Relaxed structures: InAl3P3Sb

Biaxial strain was applied to InAl3P3Sb in the (001) plane. Positive strain is tensile. Indices refer to the conventional cell of the ordered crystal (Pmm2). The atoms and the rest of the lattice relaxed, so that the only stress is the imposed one.

InAl3P3Sb (Pmm2), relaxed in HSE06 (our DFT code):
{"group": "Pmm2", "cell": {"a": 4.064, "b": 4.065, "c": 11.5}, "sites": [["Al", "1a", 0, 0, 0.0123], ["Al", "1a", 0, 0, 0.5016], ["Al", "1d", 0.5, 0.5, 0.7283], ["In", "1d", 0.5, 0.5, 0.2577], ["P", "1b", 0, 0.5, 0.3906], ["P", "1c", 0.5, 0, 0.1243], ["P", "1c", 0.5, 0, 0.6147], ["Sb", "1b", 0, 0.5, 0.8704]]}

InAl3P3Sb (Pmm2), relaxed in r2SCAN-L (VASP):
{"group": "Pmm2", "cell": {"a": 4.058, "b": 4.058, "c": 11.49}, "sites": [["Al", "1a", 0, 0, 0.0122], ["Al", "1a", 0, 0, 0.5022], ["Al", "1d", 0.5, 0.5, 0.7278], ["In", "1d", 0.5, 0.5, 0.2579], ["P", "1b", 0, 0.5, 0.392], ["P", "1c", 0.5, 0, 0.1233], ["P", "1c", 0.5, 0, 0.6146], ["Sb", "1b", 0, 0.5, 0.87]]}

InAl3P3Sb (Pmm2), relaxed in r2SCAN+rVV10 (VASP):
{"group": "Pmm2", "cell": {"a": 4.056, "b": 4.057, "c": 11.479}, "sites": [["Al", "1a", 0, 0, 0.013], ["Al", "1a", 0, 0, 0.5014], ["Al", "1d", 0.5, 0.5, 0.7276], ["In", "1d", 0.5, 0.5, 0.258], ["P", "1b", 0, 0.5, 0.391], ["P", "1c", 0.5, 0, 0.1243], ["P", "1c", 0.5, 0, 0.6142], ["Sb", "1b", 0, 0.5, 0.8704]]}

InAl3P3Sb (Pmm2), -3% biaxial strain in the (001) plane, relaxed in HSE06 (our DFT code):
{"group": "Pmm2", "cell": {"a": 3.942, "b": 3.943, "c": 11.838}, "sites": [["Al", "1a", 0, 0, 0.012], ["Al", "1a", 0, 0, 0.5017], ["Al", "1d", 0.5, 0.5, 0.7291], ["In", "1d", 0.5, 0.5, 0.2572], ["P", "1b", 0, 0.5, 0.39], ["P", "1c", 0.5, 0, 0.1239], ["P", "1c", 0.5, 0, 0.6155], ["Sb", "1b", 0, 0.5, 0.8706]]}

InAl3P3Sb (Pmm2), -3% biaxial strain in the (001) plane, relaxed in PBEsol (GPAW):
{"group": "Pmm2", "cell": {"a": 3.937, "b": 3.938, "c": 11.816}, "sites": [["Al", "1a", 0, 0, 0.0124], ["Al", "1a", 0, 0, 0.5013], ["Al", "1d", 0.5, 0.5, 0.7291], ["In", "1d", 0.5, 0.5, 0.2572], ["P", "1b", 0, 0.5, 0.3895], ["P", "1c", 0.5, 0, 0.1245], ["P", "1c", 0.5, 0, 0.6152], ["Sb", "1b", 0, 0.5, 0.8708]]}

InAl3P3Sb (Pmm2), -3% biaxial strain in the (001) plane, relaxed in r2SCAN (our DFT code):
{"group": "Pmm2", "cell": {"a": 3.945, "b": 3.946, "c": 11.849}, "sites": [["Al", "1a", 0, 0, 0.0121], ["Al", "1a", 0, 0, 0.5017], ["Al", "1d", 0.5, 0.5, 0.729], ["In", "1d", 0.5, 0.5, 0.2572], ["P", "1b", 0, 0.5, 0.3903], ["P", "1c", 0.5, 0, 0.1237], ["P", "1c", 0.5, 0, 0.6154], ["Sb", "1b", 0, 0.5, 0.8706]]}

InAl3P3Sb (Pmm2), -3% biaxial strain in the (001) plane, relaxed in LDA (our DFT code):
{"group": "Pmm2", "cell": {"a": 3.908, "b": 3.909, "c": 11.725}, "sites": [["Al", "1a", 0, 0, 0.0126], ["Al", "1a", 0, 0, 0.5012], ["Al", "1d", 0.5, 0.5, 0.729], ["In", "1d", 0.5, 0.5, 0.2572], ["P", "1b", 0, 0.5, 0.3896], ["P", "1c", 0.5, 0, 0.1245], ["P", "1c", 0.5, 0, 0.6151], ["Sb", "1b", 0, 0.5, 0.8708]]}

InAl3P3Sb (Pmm2), -3% biaxial strain in the (001) plane, relaxed in r2SCAN-L (VASP):
{"group": "Pmm2", "cell": {"a": 3.936, "b": 3.937, "c": 11.838}, "sites": [["Al", "1a", 0, 0, 0.0118], ["Al", "1a", 0, 0, 0.5023], ["Al", "1d", 0.5, 0.5, 0.7286], ["In", "1d", 0.5, 0.5, 0.2574], ["P", "1b", 0, 0.5, 0.3914], ["P", "1c", 0.5, 0, 0.123], ["P", "1c", 0.5, 0, 0.6154], ["Sb", "1b", 0, 0.5, 0.8702]]}

InAl3P3Sb (Pmm2), -3% biaxial strain in the (001) plane, relaxed in r2SCAN+rVV10 (VASP):
{"group": "Pmm2", "cell": {"a": 3.935, "b": 3.936, "c": 11.825}, "sites": [["Al", "1a", 0, 0, 0.0126], ["Al", "1a", 0, 0, 0.5016], ["Al", "1d", 0.5, 0.5, 0.7285], ["In", "1d", 0.5, 0.5, 0.2574], ["P", "1b", 0, 0.5, 0.3904], ["P", "1c", 0.5, 0, 0.1239], ["P", "1c", 0.5, 0, 0.6151], ["Sb", "1b", 0, 0.5, 0.8706]]}

InAl3P3Sb (Pmm2), -1.5% biaxial strain in the (001) plane, relaxed in HSE06 (our DFT code):
{"group": "Pmm2", "cell": {"a": 4.003, "b": 4.004, "c": 11.671}, "sites": [["Al", "1a", 0, 0, 0.0122], ["Al", "1a", 0, 0, 0.5016], ["Al", "1d", 0.5, 0.5, 0.7288], ["In", "1d", 0.5, 0.5, 0.2574], ["P", "1b", 0, 0.5, 0.3903], ["P", "1c", 0.5, 0, 0.1241], ["P", "1c", 0.5, 0, 0.6151], ["Sb", "1b", 0, 0.5, 0.8705]]}

InAl3P3Sb (Pmm2), -1.5% biaxial strain in the (001) plane, relaxed in PBEsol (GPAW):
{"group": "Pmm2", "cell": {"a": 3.998, "b": 3.999, "c": 11.639}, "sites": [["Al", "1a", 0, 0, 0.0127], ["Al", "1a", 0, 0, 0.5012], ["Al", "1d", 0.5, 0.5, 0.7286], ["In", "1d", 0.5, 0.5, 0.2575], ["P", "1b", 0, 0.5, 0.3898], ["P", "1c", 0.5, 0, 0.1247], ["P", "1c", 0.5, 0, 0.6148], ["Sb", "1b", 0, 0.5, 0.8707]]}

InAl3P3Sb (Pmm2), -1.5% biaxial strain in the (001) plane, relaxed in r2SCAN (our DFT code):
{"group": "Pmm2", "cell": {"a": 4.006, "b": 4.007, "c": 11.682}, "sites": [["Al", "1a", 0, 0, 0.0122], ["Al", "1a", 0, 0, 0.5016], ["Al", "1d", 0.5, 0.5, 0.7287], ["In", "1d", 0.5, 0.5, 0.2575], ["P", "1b", 0, 0.5, 0.3906], ["P", "1c", 0.5, 0, 0.1239], ["P", "1c", 0.5, 0, 0.615], ["Sb", "1b", 0, 0.5, 0.8705]]}

InAl3P3Sb (Pmm2), -1.5% biaxial strain in the (001) plane, relaxed in LDA (our DFT code):
{"group": "Pmm2", "cell": {"a": 3.968, "b": 3.969, "c": 11.549}, "sites": [["Al", "1a", 0, 0, 0.0128], ["Al", "1a", 0, 0, 0.5012], ["Al", "1d", 0.5, 0.5, 0.7286], ["In", "1d", 0.5, 0.5, 0.2575], ["P", "1b", 0, 0.5, 0.3899], ["P", "1c", 0.5, 0, 0.1247], ["P", "1c", 0.5, 0, 0.6147], ["Sb", "1b", 0, 0.5, 0.8707]]}

InAl3P3Sb (Pmm2), -1.5% biaxial strain in the (001) plane, relaxed in r2SCAN-L (VASP):
{"group": "Pmm2", "cell": {"a": 3.997, "b": 3.998, "c": 11.672}, "sites": [["Al", "1a", 0, 0, 0.0119], ["Al", "1a", 0, 0, 0.5023], ["Al", "1d", 0.5, 0.5, 0.7283], ["In", "1d", 0.5, 0.5, 0.2576], ["P", "1b", 0, 0.5, 0.3917], ["P", "1c", 0.5, 0, 0.1231], ["P", "1c", 0.5, 0, 0.6151], ["Sb", "1b", 0, 0.5, 0.8701]]}

InAl3P3Sb (Pmm2), -1.5% biaxial strain in the (001) plane, relaxed in r2SCAN+rVV10 (VASP):
{"group": "Pmm2", "cell": {"a": 3.996, "b": 3.997, "c": 11.655}, "sites": [["Al", "1a", 0, 0, 0.0128], ["Al", "1a", 0, 0, 0.5015], ["Al", "1d", 0.5, 0.5, 0.7281], ["In", "1d", 0.5, 0.5, 0.2577], ["P", "1b", 0, 0.5, 0.3907], ["P", "1c", 0.5, 0, 0.1242], ["P", "1c", 0.5, 0, 0.6147], ["Sb", "1b", 0, 0.5, 0.8705]]}

InAl3P3Sb (Pmm2), +1.5% biaxial strain in the (001) plane, relaxed in HSE06 (our DFT code):
{"group": "Pmm2", "cell": {"a": 4.125, "b": 4.126, "c": 11.323}, "sites": [["Al", "1a", 0, 0, 0.0125], ["Al", "1a", 0, 0, 0.5016], ["Al", "1d", 0.5, 0.5, 0.7279], ["In", "1d", 0.5, 0.5, 0.258], ["P", "1b", 0, 0.5, 0.391], ["P", "1c", 0.5, 0, 0.1245], ["P", "1c", 0.5, 0, 0.6142], ["Sb", "1b", 0, 0.5, 0.8703]]}

InAl3P3Sb (Pmm2), +1.5% biaxial strain in the (001) plane, relaxed in PBEsol (GPAW):
{"group": "Pmm2", "cell": {"a": 4.119, "b": 4.121, "c": 11.268}, "sites": [["Al", "1a", 0, 0, 0.0131], ["Al", "1a", 0, 0, 0.5012], ["Al", "1d", 0.5, 0.5, 0.7275], ["In", "1d", 0.5, 0.5, 0.2582], ["P", "1b", 0, 0.5, 0.3907], ["P", "1c", 0.5, 0, 0.1251], ["P", "1c", 0.5, 0, 0.6137], ["Sb", "1b", 0, 0.5, 0.8705]]}

InAl3P3Sb (Pmm2), +1.5% biaxial strain in the (001) plane, relaxed in r2SCAN (our DFT code):
{"group": "Pmm2", "cell": {"a": 4.128, "b": 4.129, "c": 11.333}, "sites": [["Al", "1a", 0, 0, 0.0126], ["Al", "1a", 0, 0, 0.5015], ["Al", "1d", 0.5, 0.5, 0.7278], ["In", "1d", 0.5, 0.5, 0.2581], ["P", "1b", 0, 0.5, 0.3913], ["P", "1c", 0.5, 0, 0.1243], ["P", "1c", 0.5, 0, 0.6141], ["Sb", "1b", 0, 0.5, 0.8703]]}

InAl3P3Sb (Pmm2), +1.5% biaxial strain in the (001) plane, relaxed in LDA (our DFT code):
{"group": "Pmm2", "cell": {"a": 4.089, "b": 4.09, "c": 11.179}, "sites": [["Al", "1a", 0, 0, 0.0132], ["Al", "1a", 0, 0, 0.5011], ["Al", "1d", 0.5, 0.5, 0.7275], ["In", "1d", 0.5, 0.5, 0.2582], ["P", "1b", 0, 0.5, 0.3908], ["P", "1c", 0.5, 0, 0.125], ["P", "1c", 0.5, 0, 0.6137], ["Sb", "1b", 0, 0.5, 0.8705]]}

InAl3P3Sb (Pmm2), +1.5% biaxial strain in the (001) plane, relaxed in r2SCAN-L (VASP):
{"group": "Pmm2", "cell": {"a": 4.119, "b": 4.119, "c": 11.314}, "sites": [["Al", "1a", 0, 0, 0.0123], ["Al", "1a", 0, 0, 0.5023], ["Al", "1d", 0.5, 0.5, 0.7275], ["In", "1d", 0.5, 0.5, 0.2581], ["P", "1b", 0, 0.5, 0.3923], ["P", "1c", 0.5, 0, 0.1234], ["P", "1c", 0.5, 0, 0.6142], ["Sb", "1b", 0, 0.5, 0.8699]]}

InAl3P3Sb (Pmm2), +1.5% biaxial strain in the (001) plane, relaxed in r2SCAN+rVV10 (VASP):
{"group": "Pmm2", "cell": {"a": 4.117, "b": 4.118, "c": 11.296}, "sites": [["Al", "1a", 0, 0, 0.0132], ["Al", "1a", 0, 0, 0.5014], ["Al", "1d", 0.5, 0.5, 0.7271], ["In", "1d", 0.5, 0.5, 0.2583], ["P", "1b", 0, 0.5, 0.3915], ["P", "1c", 0.5, 0, 0.1246], ["P", "1c", 0.5, 0, 0.6137], ["Sb", "1b", 0, 0.5, 0.8703]]}

InAl3P3Sb (Pmm2), +3% biaxial strain in the (001) plane, relaxed in HSE06 (our DFT code):
{"group": "Pmm2", "cell": {"a": 4.186, "b": 4.187, "c": 11.141}, "sites": [["Al", "1a", 0, 0, 0.0127], ["Al", "1a", 0, 0, 0.5016], ["Al", "1d", 0.5, 0.5, 0.7273], ["In", "1d", 0.5, 0.5, 0.2584], ["P", "1b", 0, 0.5, 0.3915], ["P", "1c", 0.5, 0, 0.1247], ["P", "1c", 0.5, 0, 0.6137], ["Sb", "1b", 0, 0.5, 0.8702]]}

InAl3P3Sb (Pmm2), +3% biaxial strain in the (001) plane, relaxed in PBEsol (GPAW):
{"group": "Pmm2", "cell": {"a": 4.18, "b": 4.182, "c": 11.071}, "sites": [["Al", "1a", 0, 0, 0.0133], ["Al", "1a", 0, 0, 0.5012], ["Al", "1d", 0.5, 0.5, 0.7268], ["In", "1d", 0.5, 0.5, 0.2587], ["P", "1b", 0, 0.5, 0.3913], ["P", "1c", 0.5, 0, 0.1253], ["P", "1c", 0.5, 0, 0.6131], ["Sb", "1b", 0, 0.5, 0.8703]]}

InAl3P3Sb (Pmm2), +3% biaxial strain in the (001) plane, relaxed in r2SCAN (our DFT code):
{"group": "Pmm2", "cell": {"a": 4.189, "b": 4.19, "c": 11.151}, "sites": [["Al", "1a", 0, 0, 0.0128], ["Al", "1a", 0, 0, 0.5015], ["Al", "1d", 0.5, 0.5, 0.7272], ["In", "1d", 0.5, 0.5, 0.2585], ["P", "1b", 0, 0.5, 0.3918], ["P", "1c", 0.5, 0, 0.1245], ["P", "1c", 0.5, 0, 0.6135], ["Sb", "1b", 0, 0.5, 0.8702]]}

InAl3P3Sb (Pmm2), +3% biaxial strain in the (001) plane, relaxed in LDA (our DFT code):
{"group": "Pmm2", "cell": {"a": 4.149, "b": 4.151, "c": 10.983}, "sites": [["Al", "1a", 0, 0, 0.0134], ["Al", "1a", 0, 0, 0.5011], ["Al", "1d", 0.5, 0.5, 0.7268], ["In", "1d", 0.5, 0.5, 0.2587], ["P", "1b", 0, 0.5, 0.3915], ["P", "1c", 0.5, 0, 0.1253], ["P", "1c", 0.5, 0, 0.613], ["Sb", "1b", 0, 0.5, 0.8703]]}

InAl3P3Sb (Pmm2), +3% biaxial strain in the (001) plane, relaxed in r2SCAN-L (VASP):
{"group": "Pmm2", "cell": {"a": 4.18, "b": 4.18, "c": 11.136}, "sites": [["Al", "1a", 0, 0, 0.0124], ["Al", "1a", 0, 0, 0.5022], ["Al", "1d", 0.5, 0.5, 0.7271], ["In", "1d", 0.5, 0.5, 0.2585], ["P", "1b", 0, 0.5, 0.3927], ["P", "1c", 0.5, 0, 0.1236], ["P", "1c", 0.5, 0, 0.6137], ["Sb", "1b", 0, 0.5, 0.8698]]}

InAl3P3Sb (Pmm2), +3% biaxial strain in the (001) plane, relaxed in r2SCAN+rVV10 (VASP):
{"group": "Pmm2", "cell": {"a": 4.178, "b": 4.179, "c": 11.107}, "sites": [["Al", "1a", 0, 0, 0.0134], ["Al", "1a", 0, 0, 0.5013], ["Al", "1d", 0.5, 0.5, 0.7265], ["In", "1d", 0.5, 0.5, 0.2587], ["P", "1b", 0, 0.5, 0.392], ["P", "1c", 0.5, 0, 0.1248], ["P", "1c", 0.5, 0, 0.6131], ["Sb", "1b", 0, 0.5, 0.8701]]}

InAl3P3Sb (Pmm2), +3% biaxial strain in the (001) plane, other dimensions held, relaxed in HSE06 (our DFT code):
{"group": "Pmm2", "cell": {"a": 4.186, "b": 4.187, "c": 11.5}, "sites": [["Al", "1a", 0, 0, 0.0122], ["Al", "1a", 0, 0, 0.5015], ["Al", "1d", 0.5, 0.5, 0.7284], ["In", "1d", 0.5, 0.5, 0.2579], ["P", "1b", 0, 0.5, 0.3906], ["P", "1c", 0.5, 0, 0.1246], ["P", "1c", 0.5, 0, 0.6144], ["Sb", "1b", 0, 0.5, 0.8704]]}

InAl3P3Sb (Pmm2), +3% biaxial strain in the (001) plane, other dimensions held, relaxed in PBEsol (GPAW):
{"group": "Pmm2", "cell": {"a": 4.18, "b": 4.182, "c": 11.457}, "sites": [["Al", "1a", 0, 0, 0.0128], ["Al", "1a", 0, 0, 0.5011], ["Al", "1d", 0.5, 0.5, 0.7281], ["In", "1d", 0.5, 0.5, 0.2581], ["P", "1b", 0, 0.5, 0.3903], ["P", "1c", 0.5, 0, 0.1252], ["P", "1c", 0.5, 0, 0.6139], ["Sb", "1b", 0, 0.5, 0.8706]]}

InAl3P3Sb (Pmm2), +3% biaxial strain in the (001) plane, other dimensions held, relaxed in r2SCAN (our DFT code):
{"group": "Pmm2", "cell": {"a": 4.189, "b": 4.19, "c": 11.511}, "sites": [["Al", "1a", 0, 0, 0.0123], ["Al", "1a", 0, 0, 0.5014], ["Al", "1d", 0.5, 0.5, 0.7283], ["In", "1d", 0.5, 0.5, 0.258], ["P", "1b", 0, 0.5, 0.3909], ["P", "1c", 0.5, 0, 0.1244], ["P", "1c", 0.5, 0, 0.6142], ["Sb", "1b", 0, 0.5, 0.8704]]}

InAl3P3Sb (Pmm2), +3% biaxial strain in the (001) plane, other dimensions held, relaxed in LDA (our DFT code):
{"group": "Pmm2", "cell": {"a": 4.149, "b": 4.151, "c": 11.367}, "sites": [["Al", "1a", 0, 0, 0.0129], ["Al", "1a", 0, 0, 0.501], ["Al", "1d", 0.5, 0.5, 0.7281], ["In", "1d", 0.5, 0.5, 0.2581], ["P", "1b", 0, 0.5, 0.3903], ["P", "1c", 0.5, 0, 0.1252], ["P", "1c", 0.5, 0, 0.6139], ["Sb", "1b", 0, 0.5, 0.8706]]}

InAl3P3Sb (Pmm2), +3% biaxial strain in the (001) plane, other dimensions held, relaxed in r2SCAN-L (VASP):
{"group": "Pmm2", "cell": {"a": 4.18, "b": 4.18, "c": 11.49}, "sites": [["Al", "1a", 0, 0, 0.012], ["Al", "1a", 0, 0, 0.5021], ["Al", "1d", 0.5, 0.5, 0.728], ["In", "1d", 0.5, 0.5, 0.258], ["P", "1b", 0, 0.5, 0.392], ["P", "1c", 0.5, 0, 0.1236], ["P", "1c", 0.5, 0, 0.6143], ["Sb", "1b", 0, 0.5, 0.87]]}

InAl3P3Sb (Pmm2), +3% biaxial strain in the (001) plane, other dimensions held, relaxed in r2SCAN+rVV10 (VASP):
{"group": "Pmm2", "cell": {"a": 4.178, "b": 4.179, "c": 11.477}, "sites": [["Al", "1a", 0, 0, 0.0129], ["Al", "1a", 0, 0, 0.5013], ["Al", "1d", 0.5, 0.5, 0.7277], ["In", "1d", 0.5, 0.5, 0.2582], ["P", "1b", 0, 0.5, 0.3911], ["P", "1c", 0.5, 0, 0.1247], ["P", "1c", 0.5, 0, 0.6138], ["Sb", "1b", 0, 0.5, 0.8704]]}
